Tetragonal K4Li3AgSe4 from first principles

This crystal was built from KAgSe (P4/nmm) by replacing 75% of the Ag by Li in an ordered pattern.

How was it computed?
PBEsol: plane-wave DFT (VASP), gave the structure
HSE06: hybrid DFT (VASP), at the PBEsol geometry
PET-MAD-S 1.6: machine-learned potential, relaxed for itself

Computing times, on virtual CPUs of a shared Intel Xeon server
Method | k-points | One run
PBEsol (VASP) | 4×4×4 | 2.6 min on 1 CPU
HSE06 (VASP) | 2×2×2 | 2.4 min on 4 CPUs
PET-MAD-S 1.6 | n/a | under 1 s on 1 CPU
One run is the wall time to compute the 12-atom cell from scratch, at fixed geometry with those k-points, plus any analysis of its bands, orbitals and charges, which differs between methods.

What does the calculation predict?
Property | Method and value
Band gap (eV) | PBEsol gives 1.83, HSE06 gives 2.93
Formation energy (eV/atom) | PBEsol gives −1.083, PET-MAD-S 1.6 gives −1.270
Volume per atom (Å³) | PBEsol gives 24.22, PET-MAD-S 1.6 gives 24.99
Mean static permittivity | PBEsol gives 9.0
Bulk modulus (GPa) | PBEsol gives 28, PET-MAD-S 1.6 gives 26
Harmonic-mean electron mass (m_e) | PBEsol gives 0.232

In PBEsol the gap is direct in this ordered cell; the valence edge is mainly Se p; the conduction edge is mainly Se s and Ag s.

What is known of its stability?
At 0 K, PBEsol finds no imaginary vibration at the zone centre. Its PBEsol energy of mixing from KAgSe and KLiSe in the P4/nmm structure is −5 meV/atom.

Where are the atoms?
The crystal is tetragonal (I-42m). Its primitive cell in extended XYZ format, in Å:
12
Lattice="-4.4479 4.4479 0 -4.4479 -4.4479 0 4.4479 0 7.3446" pbc="T T T"
K -6.672 -0.042 2.5
K -2.224 0.042 2.5
K 0.042 2.224 4.845
K -0.042 -2.224 4.845
Se 2.224 -0.06 5.882
Se -2.224 0.06 5.882
Se -4.388 -2.224 1.463
Se -4.508 2.224 1.463
Li 0 0 0
Li -4.448 0 0
Li -2.224 -2.224 0
Ag -2.224 2.224 0